Monoclinic Bi4As4Se8TeS3 from first principles

Bi4As4Se8TeS3 was modelled from BiSbSe2Te (R-3m; itself made from Sb2Se2Te by substitution) by replacing Sb by As, then replacing 75% of the Te by S in an ordered pattern.

Structure relaxed by rev-vdW-DF2 in the program VASP. Also run on that structure: the hybrid HSE06+D3(BJ) (VASP).

Computing times, on virtual CPUs of a shared Intel Xeon server
Method | k-points | One run
rev-vdW-DF2 (VASP) | 5×3×1 | not given
r2SCAN+D3(BJ) (GPAW) | 5×3×1 | 16 min on 8 CPUs
MS0 (VASP) | 5×3×1 | not given
SCAN0 (VASP) | 3×2×1 | not given
HSE06+D3(BJ) (VASP) | 3×2×1 | not given
One run is the wall time to compute the 20-atom cell from scratch, at fixed geometry with those k-points, plus any analysis of its bands, orbitals and charges, which differs between methods.

Spin-orbit coupling is left out of the properties listed below, though the crystal holds Bi and Te. The formation energy's elemental references include the S8 molecule.

The crystal is monoclinic (Pm). Its primitive cell in POSCAR format:
Bi4As4Se8TeS3
1.0
-1.984 -3.4363 0
-5.9566 3.439 0.0287
2.0511 -1.1842 -18.8669
Se As S Te Bi
8 4 3 1 4
Direct
0.5 0.1565 0.9426
0 0.6253 0.9262
0.5 0.856 0.0781
0 0.3621 0.0795
0 0.1487 0.4249
0.5 0.6449 0.4248
0 0.8608 0.5623
0.5 0.3505 0.5636
0.5 0.9525 0.3505
0 0.4488 0.3514
0.5 0.0496 0.6284
0 0.5173 0.6472
0 0.7622 0.2674
0.5 0.2556 0.267
0 0.2574 0.7258
0.5 0.754 0.7347
0 0.9533 0.8574
0.5 0.4292 0.8314
0 0.0562 0.1676
0.5 0.5587 0.1693

At 0 K, the machine-learned potential MACE-MPA-0+D3(BJ) finds no imaginary vibration in a supercell of 40 atoms. Its rev-vdW-DF2 energy of mixing from BiAsSe2Te and BiAsSe2S in the R-3m structure is +9 meV/atom.

Method | Band gap (eV) | Formation energy (eV/atom) | Volume per atom (Å³)
rev-vdW-DF2 | 0.20 | −0.232 | 25.73
HSE06+D3(BJ) | 0.60 | n/a | n/a

The rev-vdW-DF2 gap is so narrow that the bands may be crossed or inverted. SCAN0 typically makes a semiconductor's gap 0.7 eV too wide. The hybrid SCAN0 in the program VASP disagrees on the band gap, giving 1.18 eV.